Relaxed structures: SnP2S6

Sheets with different numbers of (0001) layers were taken from layered SnP2S6, stacked as in the bulk. Indices refer to the conventional cell of the ordered crystal (R3). Each sheet stands free in vacuum, and its atoms and in-plane lattice relaxed.

SnP2S6 (R3), relaxed in PBE+D3(BJ) (VASP):
{"group": "R3", "cell": {"a": 5.987, "c": 19.151}, "sites": [["P", "3a", 0, 0, 0.6081], ["P", "3a", 0, 0, 0.7244], ["S", "9b", 0.0005, 0.3267, 0.7531], ["S", "9b", 0.0079, 0.6703, 0.2468], ["Sn", "3a", 0, 0, 0.3338]]}

A sheet of SnP2S6 (R3), 1 layer, relaxed in PBE+D3(BJ) (VASP):
9
Lattice="6.0098 0 0 -3.0049 5.2046 0 0 0 16.3153" pbc="T T F"
S 3.961 0.028 6.496
S 1.049 1.761 6.496
S 4.005 3.416 6.496
P 3.005 1.735 7.045
Sn 0 3.47 8.157
P 3.005 1.735 9.269
S 2.049 0.028 9.819
S 4.961 1.761 9.819
S 2.005 3.416 9.819

A sheet of SnP2S6 (R3), 2 layers, relaxed in PBE+D3(BJ) (VASP):
18
Lattice="5.9983 0 0 -2.9992 5.1947 0 0 0 22.698" pbc="T T F"
S 3.958 0.027 6.477
S 1.044 1.754 6.477
S 3.996 3.414 6.477
P 2.999 1.732 7.023
Sn 0 3.463 8.141
P 2.999 1.732 9.247
S 2.029 0.033 9.795
S 4.956 1.741 9.795
S 2.013 3.421 9.795
S 0.959 1.754 12.901
S -1.959 3.487 12.901
S 1 5.148 12.901
P 0 3.463 13.441
Sn 0 0 14.568
P 0 3.463 15.669
S -0.964 1.763 16.221
S 1.954 3.478 16.221
S -0.99 5.148 16.221
